Crystal record: Ti3Mo3C2N4 (P-3m1)

This crystal was modelled from Hf3Mo3C2N4 (P-3m1; itself made from MoN by substitution) by replacing Hf by Ti.

Method
Our DFT code relaxed the cell in r2SCAN, with our DFT code's soft PAW datasets, plane waves to 500 eV, Gaussian smearing of 0.1 eV. A copy was also relaxed with PBEsol (our DFT code) and the machine-learned potential PET-MAD-S 1.6.

Computing times, on virtual CPUs of a shared Intel Xeon (Granite Rapids) server
Method | k-points | One run
r2SCAN (our DFT code) | 12×12×2 | 60 s on 1 CPU
r2SCAN (VASP) | 12×12×2 | not given
PBEsol (our DFT code) | 12×12×2 | 39 s on 1 CPU
r2SCAN+D3(BJ)-ATM (our DFT code) | 12×12×2 | 39 s on 1 CPU
PET-MAD-S 1.6 | n/a | under 1 s on 1 CPU
One run is the wall time to compute the 12-atom cell from scratch, at fixed geometry with those k-points, plus any analysis of its bands, orbitals and charges, which differs between methods.

A machine-learned potential finds that this structure, once disturbed, distorts and gains at least 12 meV per atom. The density of states is a broadened average over interpolated bands, and can be 20% or more from the value at the Fermi level itself. The formation energy's elemental references include diamond-cubic C.

Structure
The crystal is trigonal (P-3m1). Its primitive cell in fractional coordinates:
a, b, c = 2.937, 2.937, 16.315 Å; α, β, γ = 90°, 90°, 120°
C 0.6667 0.3333 0.4165
C 0.3333 0.6667 0.5835
N 0.6667 0.3333 0.7445
N 0.3333 0.6667 0.9155
N 0.6667 0.3333 0.0845
N 0.3333 0.6667 0.2555
Mo 0 0 0.8291
Mo 0 0 0
Mo 0 0 0.1709
Ti 0 0 0.6619
Ti 0 0 0.3381
Ti 0 0 0.5

Properties
Property | r2SCAN | PBEsol | PET-MAD-S 1.6
Formation energy (eV/atom) | −0.704 | −0.710 | −0.737
Volume per atom (Å³) | 10.16 | 9.95 | 10.20
Bulk modulus (GPa) | n/a | 311 | 280
Density of states within 0.4 eV of E_F (states/eV per atom) | 0.43 | 0.46 | n/a
Shear modulus (GPa) | n/a | 160 | 173
Debye temperature from elasticity (K) | n/a | 732 | 760

It has no band gap in r2SCAN, and the states at the Fermi level are mainly Mo d and Ti d.

Stability
At 0 K, PBEsol finds no imaginary vibration at the zone centre, though PET-MAD-S 1.6 finds it unstable, with imaginary vibration in a supercell of 48 atoms (down to 236i cm⁻¹).